Relaxed structures: Sr2ScTaO6

In Sr2ScTaO6, every Sc atom was replaced by Al, La or Bi. Each began in the structure of Sr2ScTaO6, and the atoms and the lattice relaxed within its symmetry.

Sr2ScTaO6 (P4/mmm), unstable to distortion according to a learned potential, relaxed in r2SCAN (VASP):
{"group": "P4/mmm", "cell": {"a": 4.045, "c": 8.174}, "sites": [["O", "2e", 0, 0.5, 0.5], ["O", "2f", 0, 0.5, 0], ["O", "2g", 0, 0, 0.2625], ["Sc", "1a", 0, 0, 0], ["Sr", "2h", 0.5, 0.5, 0.2206], ["Ta", "1b", 0, 0, 0.5]]}

Sr2ScTaO6 (P4/mmm), unstable to distortion according to a learned potential, relaxed in PW91 (SIESTA):
{"group": "P4/mmm", "cell": {"a": 4.067, "c": 8.227}, "sites": [["O", "2e", 0, 0.5, 0.5], ["O", "2f", 0, 0.5, 0], ["O", "2g", 0, 0, 0.2623], ["Sc", "1a", 0, 0, 0], ["Sr", "2h", 0.5, 0.5, 0.2208], ["Ta", "1b", 0, 0, 0.5]]}

Sr2AlTaO6 (P4/mmm), unstable to distortion according to a learned potential, relaxed in PW91 (SIESTA):
{"group": "P4/mmm", "cell": {"a": 3.961, "c": 7.908}, "sites": [["Al", "1a", 0, 0, 0], ["O", "2e", 0, 0.5, 0.5], ["O", "2f", 0, 0.5, 0], ["O", "2g", 0, 0, 0.2506], ["Sr", "2h", 0.5, 0.5, 0.2169], ["Ta", "1b", 0, 0, 0.5]]}

Sr2LaTaO6 (P4/mmm), unstable to distortion according to a learned potential, relaxed in r2SCAN (VASP):
{"group": "P4/mmm", "cell": {"a": 4.321, "c": 8.655}, "sites": [["La", "1a", 0, 0, 0], ["O", "2e", 0, 0.5, 0.5], ["O", "2f", 0, 0.5, 0], ["O", "2g", 0, 0, 0.2806], ["Sr", "2h", 0.5, 0.5, 0.2383], ["Ta", "1b", 0, 0, 0.5]]}

Sr2LaTaO6 (P4/mmm), unstable to distortion according to a learned potential, relaxed in PBEsol (VASP):
{"group": "P4/mmm", "cell": {"a": 4.291, "c": 8.622}, "sites": [["La", "1a", 0, 0, 0], ["O", "2e", 0, 0.5, 0.5], ["O", "2f", 0, 0.5, 0], ["O", "2g", 0, 0, 0.279], ["Sr", "2h", 0.5, 0.5, 0.2439], ["Ta", "1b", 0, 0, 0.5]]}

Sr2LaTaO6 (P4/mmm), unstable to distortion according to a learned potential, relaxed in PW91 (SIESTA):
{"group": "P4/mmm", "cell": {"a": 4.354, "c": 8.699}, "sites": [["La", "1a", 0, 0, 0], ["O", "2e", 0, 0.5, 0.5], ["O", "2f", 0, 0.5, 0], ["O", "2g", 0, 0, 0.2803], ["Sr", "2h", 0.5, 0.5, 0.2422], ["Ta", "1b", 0, 0, 0.5]]}

Sr2BiTaO6 (P4/mmm), unstable to distortion according to a learned potential, relaxed in PW91 (SIESTA):
{"group": "P4/mmm", "cell": {"a": 4.296, "c": 8.579}, "sites": [["Bi", "1a", 0, 0, 0], ["O", "2e", 0, 0.5, 0.5], ["O", "2f", 0, 0.5, 0], ["O", "2g", 0, 0, 0.2757], ["Sr", "2h", 0.5, 0.5, 0.243], ["Ta", "1b", 0, 0, 0.5]]}

Sr2AlTaO6 (P4/mmm), held on the lattice of Sr2ScTaO6, relaxed in r2SCAN (VASP):
{"group": "P4/mmm", "cell": {"a": 4.045, "c": 8.174}, "sites": [["Al", "1a", 0, 0, 0], ["O", "2e", 0, 0.5, 0.5], ["O", "2f", 0, 0.5, 0], ["O", "2g", 0, 0, 0.2547], ["Sr", "2h", 0.5, 0.5, 0.2141], ["Ta", "1b", 0, 0, 0.5]]}

Sr2AlTaO6 (P4/mmm), held on the lattice of Sr2ScTaO6, relaxed in PBEsol (VASP):
{"group": "P4/mmm", "cell": {"a": 4.029, "c": 8.141}, "sites": [["Al", "1a", 0, 0, 0], ["O", "2e", 0, 0.5, 0.5], ["O", "2f", 0, 0.5, 0], ["O", "2g", 0, 0, 0.254], ["Sr", "2h", 0.5, 0.5, 0.2136], ["Ta", "1b", 0, 0, 0.5]]}

Sr2AlTaO6 (P4/mmm), held on the lattice of Sr2ScTaO6, relaxed in PW91 (SIESTA):
{"group": "P4/mmm", "cell": {"a": 4.067, "c": 8.227}, "sites": [["Al", "1a", 0, 0, 0], ["O", "2e", 0, 0.5, 0.5], ["O", "2f", 0, 0.5, 0], ["O", "2g", 0, 0, 0.2558], ["Sr", "2h", 0.5, 0.5, 0.2151], ["Ta", "1b", 0, 0, 0.5]]}
